Relaxed structures: Mg3CdZn4O8

In Mg3CdZn4O8, one Zn atom in 8 (site 1 of 3) was replaced by Ni or In. All runs used one cell of 32 atoms, in which the atoms and the lattice relaxed.

Mg3CdZn4O8 (C2), relaxed in LDA+U (SIESTA):
{"group": "C2", "cell": {"a": 7.712, "b": 7.861, "c": 6.581, "beta": 90.05}, "sites": [["Cd", "2a", 0, 0.1871, 0], ["Mg", "2b", 0, 0.1773, 0.5], ["Mg", "4c", 0.1764, 0.5029, 0.7469], ["O", "4c", 0.0027, 0.3275, 0.2711], ["O", "4c", 0.0027, 0.6861, 0.2523], ["O", "4c", 0.1815, 0.0019, 0.4978], ["O", "4c", 0.1942, 0.9803, 0.999], ["Zn", "2a", 0, 0.8134, 0], ["Zn", "2b", 0, 0.82, 0.5], ["Zn", "4c", 0.1855, 0.5025, 0.2557]]}

Ni substituting for Zn (site 1 of 3) in Mg3CdZn4O8 (C2), 1 in 8, spin-polarized, relaxed in r2SCAN (our DFT code):
32
Lattice="7.7563 0 0.0061 0 -7.9191 0 3.8731 3.9595 -6.6568" pbc="T T T"
O 10.098 -3.82 -6.642
O 6.248 0.204 -6.648
Zn 6.326 -3.987 -4.953
O 3.875 -1.465 -4.997
Mg 5.251 -0.005 -4.961
Zn 10.191 -0.002 -4.956
Mg 9.118 -3.986 -4.947
O 7.746 -2.59 -4.854
O 7.756 2.463 -4.925
O 3.869 1.375 -4.837
Zn 3.877 -2.551 -3.363
Mg 3.876 -5.377 -3.317
O 2.463 -3.999 -3.344
O 5.29 -4 -3.313
Mg 7.753 -1.418 -3.333
O 6.339 -0.041 -3.338
O 9.166 -0.04 -3.306
Zn 7.753 1.408 -3.288
O 3.883 -6.55 -1.797
O 7.76 -2.585 -1.813
O 7.754 -5.425 -1.654
Zn 1.438 -3.961 -1.694
Mg 6.378 -3.965 -1.69
O 3.873 -1.497 -1.726
Mg 2.511 -0.026 -1.704
Zn 5.303 -0.028 -1.698
O 1.531 -7.779 -0.009
Zn 0 -6.456 0
Cd 3.878 -5.413 0.003
O 5.381 -3.756 -0.003
Ni 3.878 -2.427 0.003
Cd 0 -1.493 0

Ni substituting for Zn (site 1 of 3) in Mg3CdZn4O8 (C2), 1 in 8, spin-polarized, relaxed in PBEsol (our DFT code):
32
Lattice="7.767 0 0.0112 0 -7.9102 0 3.8741 3.9551 -6.6453" pbc="T T T"
O 9.24 0.219 -6.629
O 3.872 -1.455 -4.99
Mg 5.263 0.002 -4.96
Zn 6.327 -3.993 -4.944
Mg 9.129 -3.993 -4.947
O 7.747 -2.598 -4.852
Zn 10.199 0.003 -4.938
O 7.755 2.44 -4.922
O 3.866 1.374 -4.836
Zn 3.879 -2.548 -3.363
Mg 3.878 -5.373 -3.306
O 2.464 -3.99 -3.343
O 5.294 -3.991 -3.305
Mg 7.763 -1.418 -3.328
O 6.347 -0.036 -3.329
O 9.177 -0.035 -3.292
Zn 7.762 1.407 -3.271
O 3.894 -6.553 -1.782
O 7.775 -2.581 -1.798
Zn 1.442 -3.952 -1.697
Mg 6.378 -3.953 -1.675
O 3.886 -1.515 -1.712
Mg 2.513 -0.038 -1.687
Zn 5.314 -0.038 -1.691
O 7.769 -5.411 -1.645
O 1.523 -7.769 0.002
O 6.244 -7.769 0.009
Zn 0 -6.445 0
Cd 3.883 -5.406 0.006
O 2.401 -3.736 -0.005
Ni 3.883 -2.419 0.006
Cd 0 -1.485 0

Ni substituting for Zn (site 1 of 3) in Mg3CdZn4O8 (C2), 1 in 8, spin-polarized, relaxed in LDA+U (SIESTA):
32
Lattice="7.6602 0 0.0094 0 -7.8013 0 3.8222 3.9007 -6.6444" pbc="T T T"
O 5.329 -3.769 -6.637
O 9.131 0.208 -6.632
O 3.801 -1.452 -4.993
Mg 5.19 -0.013 -4.962
Zn 6.233 -3.943 -4.943
Mg 9.012 -3.932 -4.944
O 7.631 -2.549 -4.854
Zn 10.045 -0.008 -4.947
O 7.641 2.414 -4.92
O 3.804 1.356 -4.834
Zn 3.828 -2.495 -3.358
Mg 3.827 -5.295 -3.308
O 2.427 -3.919 -3.333
O 5.23 -3.92 -3.309
Mg 7.655 -1.394 -3.327
O 6.252 -0.02 -3.326
O 9.056 -0.018 -3.302
Zn 7.654 1.406 -3.277
O 3.851 -6.449 -1.781
O 7.679 -2.545 -1.801
Zn 1.437 -3.908 -1.688
Mg 6.292 -3.914 -1.673
O 3.841 -1.486 -1.715
Mg 2.471 -0.031 -1.691
Zn 5.249 -0.042 -1.692
O 7.681 -5.353 -1.642
O 6.154 -7.67 0.002
Zn 0 -6.362 0
Cd 3.83 -5.341 0.005
O 2.352 -3.693 -0.003
Ni 3.83 -2.387 0.005
Cd 0 -1.49 0

In substituting for Zn (site 1 of 3) in Mg3CdZn4O8 (C2), 1 in 8, relaxed in r2SCAN (our DFT code):
32
Lattice="7.8312 0 0.0066 0 -8.0623 0 3.9101 4.0312 -6.6663" pbc="T T T"
O 10.191 -3.882 -6.648
O 6.267 0.105 -6.647
O 3.907 -1.509 -4.996
Zn 6.367 -3.978 -4.944
Mg 9.225 -3.99 -4.929
Mg 5.265 -0.042 -4.943
Zn 10.324 -0.035 -4.937
O 3.906 1.376 -4.853
O 7.842 2.6 -4.884
O 7.822 -2.626 -4.819
Mg 3.918 -5.464 -3.354
Zn 3.914 -2.612 -3.377
O 6.414 -0.031 -3.356
O 2.509 -4.064 -3.337
O 5.327 -4.062 -3.304
Mg 7.823 -1.432 -3.306
O 9.233 -0.033 -3.322
Zn 7.828 1.419 -3.282
O 3.92 -6.657 -1.841
O 7.836 -2.655 -1.806
O 3.899 -1.432 -1.776
O 7.834 -5.54 -1.664
Zn 1.417 -4.066 -1.723
Mg 6.477 -4.073 -1.717
Mg 2.516 0.041 -1.731
Zn 5.375 0.054 -1.716
O 1.55 -7.913 -0.012
Zn 0 -6.585 0
Cd 3.916 -5.605 0.003
O 5.474 -3.927 -0.012
In 3.916 -2.501 0.003
Cd 0 -1.503 0

In substituting for Zn (site 1 of 3) in Mg3CdZn4O8 (C2), 1 in 8, relaxed in PBEsol (our DFT code):
32
Lattice="7.8441 0 0.0081 0 -8.0668 0 3.9152 4.0334 -6.6514" pbc="T T T"
O 10.219 -3.891 -6.64
O 6.284 0.096 -6.639
O 3.902 -1.51 -4.986
Zn 6.374 -3.981 -4.933
Mg 9.24 -3.991 -4.923
Mg 5.271 -0.045 -4.936
Zn 10.337 -0.034 -4.923
O 7.845 2.604 -4.87
O 7.826 -2.629 -4.814
O 3.904 1.375 -4.849
Zn 3.92 -2.612 -3.37
Mg 3.925 -5.463 -3.347
O 2.514 -4.059 -3.329
O 5.334 -4.056 -3.297
Mg 7.834 -1.43 -3.297
O 6.426 -0.022 -3.346
O 9.245 -0.026 -3.315
Zn 7.84 1.421 -3.273
O 3.933 -6.662 -1.829
O 7.855 -2.659 -1.795
O 3.914 -1.43 -1.773
O 7.857 -5.543 -1.657
Zn 1.423 -4.068 -1.721
Mg 6.489 -4.078 -1.707
Mg 2.519 0.042 -1.72
Zn 5.385 0.053 -1.711
O 1.54 -7.925 -0.003
Zn 0 -6.592 0
Cd 3.922 -5.605 0.004
O 5.475 -3.938 -0.004
In 3.922 -2.505 0.004
Cd 0 -1.504 0

In substituting for Zn (site 1 of 3) in Mg3CdZn4O8 (C2), 1 in 8, relaxed in LDA+U (SIESTA):
32
Lattice="7.7434 0 0.0126 0 -7.9695 0 3.8611 3.9847 -6.6393" pbc="T T T"
O 5.382 -3.852 -6.63
O 6.198 0.082 -6.634
O 3.834 -1.505 -4.983
Zn 6.282 -3.93 -4.92
Mg 9.132 -3.937 -4.913
Mg 5.205 -0.057 -4.93
Zn 10.19 -0.043 -4.91
O 7.717 -2.589 -4.801
O 3.842 1.355 -4.842
O 7.733 2.582 -4.843
Zn 3.869 -2.568 -3.363
Mg 3.875 -5.396 -3.345
O 2.48 -3.998 -3.317
O 5.268 -3.994 -3.291
Mg 7.729 -1.412 -3.281
O 6.337 -0.009 -3.336
O 9.125 -0.013 -3.309
Zn 7.736 1.417 -3.264
O 3.887 -6.574 -1.825
O 7.762 -2.63 -1.785
O 3.871 -1.403 -1.784
Zn 1.415 -4.028 -1.717
Mg 6.4 -4.042 -1.697
Mg 2.473 0.048 -1.714
Zn 5.323 0.055 -1.707
O 7.77 -5.49 -1.643
O 6.223 -7.837 0.003
Zn 0 -6.517 0
Cd 3.872 -5.549 0.006
O 5.407 -3.903 0.008
In 3.872 -2.453 0.006
Cd 0 -1.506 0
